Relaxed structures: ZrTiO4

A uniaxial stress strained ZrTiO4 along [100]. Positive strain is tensile. Indices refer to the conventional cell of the ordered crystal (Cmmm). On the tetragonal axes of the simpler crystal in which Ti and Zr aren't told apart, [100] is of the type <110>. The atoms and the rest of the lattice relaxed, so that the only stress is the imposed one.

ZrTiO4 (Cmmm), +2% uniaxial strain along [100], relaxed in PBEsol (ABINIT):
{"group": "Cmmm", "cell": {"a": 6.708, "b": 6.765, "c": 3.078}, "sites": [["O", "4g", 0.1855, 0, 0], ["O", "4j", 0, 0.294, 0.5], ["Ti", "2d", 0, 0, 0.5], ["Zr", "2b", 0, 0.5, 0]]}
